Relaxed structures: Hf2Zr3Sb3

One point defect at a time was put into Hf2Zr3Sb3: Zr vacancy; Sb interstitial; H interstitial. The perfect cell has 32 atoms. Its lattice was held, and the atoms relaxed.

Hf2Zr3Sb3 (P63/mcm), relaxed in r2SCAN+D3(BJ)-ATM:
{"group": "P6_3/mcm", "cell": {"a": 8.423, "c": 5.716}, "sites": [["Hf", "4d", "1/3", "2/3", 0], ["Sb", "6g", 0, 0.3884, 0.75], ["Zr", "6g", 0, 0.2537, 0.25]]}

A neutral Zr vacancy in Hf2Zr3Sb3 (P63/mcm), 32-atom cell, relaxed in r2SCAN:
{"group": "Amm2", "cell": {"a": 11.47, "b": 14.644, "c": 8.455}, "sites": [["Hf", "8f", 0.1244, 0.1655, 0.5009], ["Hf", "8f", 0.375, 0.169, 0.5038], ["Sb", "2a", 0, 0, 0.6192], ["Sb", "2b", 0.5, 0, 0.6048], ["Sb", "4c", 0.2513, 0, 0.386], ["Sb", "4d", 0, 0.1931, 0.1945], ["Sb", "4e", 0.5, 0.1772, 0.1943], ["Sb", "8f", 0.25, 0.1953, 0.8053], ["Zr", "2a", 0, 0, 0.2624], ["Zr", "4c", 0.253, 0, 0.7507], ["Zr", "4d", 0, 0.1313, 0.8727], ["Zr", "4e", 0.5, 0.1324, 0.862], ["Zr", "8f", 0.2478, 0.1257, 0.125]]}

A neutral Zr vacancy in Hf2Zr3Sb3 (P63/mcm), 32-atom cell, relaxed in PBEsol:
{"group": "Amm2", "cell": {"a": 11.363, "b": 14.507, "c": 8.376}, "sites": [["Hf", "8f", 0.1247, 0.1656, 0.4989], ["Hf", "8f", 0.3753, 0.1697, 0.4958], ["Sb", "2a", 0, 0, 0.3836], ["Sb", "2b", 0.5, 0, 0.3982], ["Sb", "4c", 0.2527, 0, 0.6129], ["Sb", "4d", 0, 0.1942, 0.8045], ["Sb", "4e", 0.5, 0.1768, 0.8055], ["Sb", "8f", 0.25, 0.1953, 0.1944], ["Zr", "2a", 0, 0, 0.74], ["Zr", "4c", 0.2532, 0, 0.2507], ["Zr", "4d", 0, 0.1295, 0.1258], ["Zr", "4e", 0.5, 0.1314, 0.1386], ["Zr", "8f", 0.2464, 0.1254, 0.8748]]}

A neutral Zr vacancy in Hf2Zr3Sb3 (P63/mcm), 32-atom cell, relaxed in r2SCAN+D3(BJ)-ATM:
{"group": "Amm2", "cell": {"a": 11.432, "b": 14.589, "c": 8.423}, "sites": [["Hf", "8f", 0.1249, 0.1691, 0.5039], ["Hf", "8f", 0.3755, 0.1655, 0.5009], ["Sb", "2a", 0, 0, 0.6039], ["Sb", "2b", 0.5, 0, 0.6185], ["Sb", "4c", 0.2482, 0, 0.3866], ["Sb", "4d", 0, 0.1767, 0.1945], ["Sb", "4e", 0.5, 0.1934, 0.1947], ["Sb", "8f", 0.2501, 0.1956, 0.8051], ["Zr", "2b", 0.5, 0, 0.2613], ["Zr", "4c", 0.2472, 0, 0.7514], ["Zr", "4d", 0, 0.132, 0.8622], ["Zr", "4e", 0.5, 0.1308, 0.8732], ["Zr", "8f", 0.2524, 0.1252, 0.1245]]}

A neutral Sb interstitial in Hf2Zr3Sb3 (P63/mcm), 32-atom cell, relaxed in r2SCAN:
{"group": "P-31m", "cell": {"a": 8.455, "c": 11.47}, "sites": [["Hf", "2c", "1/3", "2/3", 0], ["Hf", "2d", "1/3", "2/3", 0.5], ["Hf", "4h", "1/3", "2/3", 0.2487], ["Sb", "1b", 0, 0, 0.5], ["Sb", "6k", 0, 0.3867, 0.6259], ["Sb", "6k", 0, 0.3894, 0.1209], ["Zr", "6k", 0, 0.2535, 0.8732], ["Zr", "6k", 0, 0.2678, 0.3622]]}

A neutral Sb interstitial in Hf2Zr3Sb3 (P63/mcm), 32-atom cell, relaxed in PBEsol:
{"group": "P-31m", "cell": {"a": 8.376, "c": 11.363}, "sites": [["Hf", "2c", "1/3", "2/3", 0], ["Hf", "2d", "1/3", "2/3", 0.5], ["Hf", "4h", "1/3", "2/3", 0.2489], ["Sb", "1b", 0, 0, 0.5], ["Sb", "6k", 0, 0.3861, 0.6254], ["Sb", "6k", 0, 0.3905, 0.1209], ["Zr", "6k", 0, 0.2519, 0.8736], ["Zr", "6k", 0, 0.2683, 0.3622]]}

A neutral Sb interstitial in Hf2Zr3Sb3 (P63/mcm), 32-atom cell, relaxed in r2SCAN+D3(BJ)-ATM:
{"group": "P-31m", "cell": {"a": 8.423, "c": 11.432}, "sites": [["Hf", "2c", "1/3", "2/3", 0], ["Hf", "2d", "1/3", "2/3", 0.5], ["Hf", "4h", "1/3", "2/3", 0.2488], ["Sb", "1b", 0, 0, 0.5], ["Sb", "6k", 0, 0.3866, 0.6257], ["Sb", "6k", 0, 0.3902, 0.121], ["Zr", "6k", 0, 0.252, 0.8735], ["Zr", "6k", 0, 0.2677, 0.3621]]}

A neutral H interstitial in Hf2Zr3Sb3 (P63/mcm), 32-atom cell, relaxed in r2SCAN:
{"group": "P31m", "cell": {"a": 8.455, "c": 11.47}, "sites": [["H", "1a", 0, 0, 0.8714], ["Hf", "2b", "1/3", "2/3", 0.2463], ["Hf", "2b", "1/3", "2/3", 0.4971], ["Hf", "2b", "1/3", "2/3", 0.7457], ["Hf", "2b", "1/3", "2/3", 0.9976], ["Sb", "3c", 0, 0.392, 0.3717], ["Sb", "3c", 0, 0.3963, 0.8717], ["Sb", "3c", 0, 0.6178, 0.1216], ["Sb", "3c", 0, 0.6178, 0.6217], ["Zr", "3c", 0, 0.2648, 0.1217], ["Zr", "3c", 0, 0.2648, 0.6217], ["Zr", "3c", 0, 0.7532, 0.3717], ["Zr", "3c", 0, 0.77, 0.8717]]}

A neutral H interstitial in Hf2Zr3Sb3 (P63/mcm), 32-atom cell, relaxed in PBEsol:
{"group": "P31m", "cell": {"a": 8.376, "c": 11.363}, "sites": [["H", "1a", 0, 0, 0.8721], ["Hf", "2b", "1/3", "2/3", 0.2463], ["Hf", "2b", "1/3", "2/3", 0.497], ["Hf", "2b", "1/3", "2/3", 0.7459], ["Hf", "2b", "1/3", "2/3", 0.9974], ["Sb", "3c", 0, 0.3917, 0.3716], ["Sb", "3c", 0, 0.3954, 0.8716], ["Sb", "3c", 0, 0.6153, 0.6218], ["Sb", "3c", 0, 0.6153, 0.1215], ["Zr", "3c", 0, 0.2612, 0.6212], ["Zr", "3c", 0, 0.2612, 0.1221], ["Zr", "3c", 0, 0.7521, 0.3717], ["Zr", "3c", 0, 0.7677, 0.8716]]}

A neutral H interstitial in Hf2Zr3Sb3 (P63/mcm), 32-atom cell, relaxed in r2SCAN+D3(BJ)-ATM:
{"group": "P31m", "cell": {"a": 8.423, "c": 11.432}, "sites": [["H", "1a", 0, 0, 0.8715], ["Hf", "2b", "1/3", "2/3", 0.2463], ["Hf", "2b", "1/3", "2/3", 0.4971], ["Hf", "2b", "1/3", "2/3", 0.7458], ["Hf", "2b", "1/3", "2/3", 0.9976], ["Sb", "3c", 0, 0.3924, 0.3717], ["Sb", "3c", 0, 0.3963, 0.8717], ["Sb", "3c", 0, 0.617, 0.1217], ["Sb", "3c", 0, 0.617, 0.6216], ["Zr", "3c", 0, 0.2635, 0.6215], ["Zr", "3c", 0, 0.2635, 0.1218], ["Zr", "3c", 0, 0.7543, 0.3717], ["Zr", "3c", 0, 0.7697, 0.8717]]}
